Trigonal Y2Sc3Al2N7 from first principles

The starting structure is that of ScN (Fm-3m), with 2/7 of the Sc replaced by Al and 2/7 of the Sc replaced by Y in one ordered arrangement.

VASP relaxed the cell in PBEsol, with PBE PAW potentials (N, Al, Sc_sv, Y_sv), a 520 eV cutoff, Gaussian smearing of 0.02 eV. A copy was also relaxed with the machine-learned potential PET-MAD-S 1.6+D3(BJ).

Computing times, on virtual CPUs of a shared server
Method | k-points | One run
PBEsol (VASP) | 9×9×9 | 3.1 min on 4 CPUs
PET-MAD-S 1.6+D3(BJ) | n/a | under 1 s on 1 CPU
One run is the wall time to compute the 14-atom cell from scratch, at fixed geometry with those k-points, plus any analysis of its bands, orbitals and charges, which differs between methods.

The crystal is trigonal (R3m). Its primitive cell in POSCAR format:
Y2Sc3Al2N7
1.0
-1.5855 -2.7462 0
3.171 0 0
-1.5855 0.9154 18.0841
N Al Sc Y
7 2 3 2
Direct
0.3615 0.723 0.0845
0.0757 0.1514 0.2271
0.7899 0.5798 0.3697
0.4982 0.9965 0.4947
0.2065 0.413 0.6195
0.9268 0.8536 0.7804
0.641 0.282 0.9231
0.1438 0.2876 0.4314
0.8529 0.7059 0.5588
0.7187 0.4374 0.156
0.4329 0.8659 0.2988
0.284 0.568 0.852
0.0013 0.0027 0.004
0.5666 0.1333 0.6999

Y has 6 N at 2.34 Å; Sc has 6 N at 2.23 to 2.24 Å; Al has 6 N at 2.13 to 2.17 Å.

Property | PBEsol | PET-MAD-S 1.6+D3(BJ)
Formation energy (eV/atom) | −1.691 | −1.876
Volume per atom (Å³) | 11.25 | 11.20
Bulk modulus (GPa) | n/a | 195

It has no band gap in PBEsol.

At 0 K, PET-MAD-S 1.6+D3(BJ) finds no imaginary vibration in a supercell of 56 atoms.